Relaxed structures: SnGe4Se2Te3

Films of SnGe4Se2Te3 with (010) faces were cut to different thicknesses. Each has the bulk's composition, and bare surfaces. Indices refer to the conventional cell of the ordered crystal (Cm). On the hexagonal axes of the simpler crystal in which Ge and Se aren't told apart, (010) is of the type {11-20}. The in-plane lattice was held at the bulk's, and all atoms relaxed.

The (010) surface of SnGe4Se2Te3 (Cm), 4.1 Å film, relaxed in PBEsol (GPAW):
20
Lattice="16.9495 0.023 0 -0.9702 7.229 0 0 0 15.0604" pbc="T T F"
Te 1.688 1.649 6.348
Te 14.622 5.884 6.328
Te 11.18 3.044 6.444
Se 4.561 4.554 6.64
Se 8.27 0.169 6.672
Sn 13.49 0.806 6.744
Ge 6.521 2.19 6.745
Ge 9.263 5.108 6.799
Ge 2.782 6.597 6.851
Ge -0.256 3.695 6.975
Ge 0.229 0.081 8.085
Ge 3.268 2.983 8.21
Ge 9.748 1.493 8.261
Sn 13.005 4.421 8.317
Ge 6.036 5.805 8.315
Se 5.046 0.94 8.42
Se 7.785 3.783 8.388
Te 10.695 6.658 8.616
Te 15.107 2.27 8.732
Te 1.203 5.264 8.712

The (010) surface of SnGe4Se2Te3 (Cm), 6.2 Å film, relaxed in PBEsol (GPAW):
30
Lattice="16.9495 0.023 0 -0.9702 7.229 0 0 0 17.1207" pbc="T T F"
Sn 13.632 0.808 6.432
Te 11.088 3.19 6.466
Te 14.542 6.004 6.47
Te 1.623 1.634 6.567
Ge -0.111 3.528 6.609
Ge 2.944 6.358 6.65
Se 8.272 0.353 6.695
Se 4.549 4.639 6.699
Ge 6.563 1.961 6.767
Ge 9.315 4.999 6.849
Ge 0.062 0.131 8.56
Se 4.957 0.728 8.56
Ge 9.711 1.661 8.56
Te 15.101 2.381 8.56
Ge 3.134 3.076 8.56
Se 7.732 3.67 8.56
Sn 12.907 4.546 8.56
Te 1.128 5.183 8.56
Ge 5.969 5.944 8.56
Te 10.828 6.821 8.56
Ge 9.315 4.999 10.272
Se 8.272 0.353 10.426
Ge 6.563 1.961 10.353
Se 4.549 4.639 10.422
Ge -0.111 3.528 10.512
Ge 2.944 6.358 10.471
Te 1.623 1.634 10.554
Sn 13.632 0.808 10.689
Te 11.088 3.19 10.655
Te 14.542 6.004 10.651

The (010) surface of SnGe4Se2Te3 (Cm), 8.2 Å film, relaxed in PBEsol (GPAW):
40
Lattice="16.9495 0.023 0 -0.9702 7.229 0 0 0 19.1811" pbc="T T F"
Te 14.648 5.972 6.229
Te 11.083 3.028 6.318
Te 1.684 1.656 6.359
Sn 13.531 0.812 6.581
Se 4.562 4.603 6.634
Se 8.239 0.199 6.659
Ge -0.221 3.648 6.806
Ge 9.249 5.043 6.795
Ge 6.565 2.132 6.865
Ge 2.863 6.528 6.851
Ge 0.21 0.086 8.118
Ge 3.249 3.001 8.232
Sn 12.968 4.435 8.158
Ge 9.75 1.515 8.267
Ge 6.024 5.835 8.356
Se 5.017 0.891 8.543
Se 7.815 3.792 8.523
Te 10.746 6.694 8.531
Te 15.102 2.319 8.612
Te 1.155 5.206 8.635
Te 1.64 1.591 10.546
Te 11.231 3.079 10.65
Se 4.532 4.506 10.638
Te 14.617 5.934 10.569
Se 8.3 0.177 10.658
Ge 6.509 2.22 10.825
Ge 9.265 5.129 10.915
Ge 2.764 6.616 10.949
Sn 13.453 0.821 11.023
Ge -0.275 3.7 11.064
Ge 3.348 2.913 12.33
Ge 6.08 5.747 12.316
Ge 0.265 0.033 12.375
Ge 9.734 1.428 12.386
Se 5.047 0.988 12.547
Se 7.754 3.814 12.522
Sn 13.046 4.427 12.6
Te 1.199 5.271 12.822
Te 10.598 6.642 12.863
Te 15.133 2.358 12.952
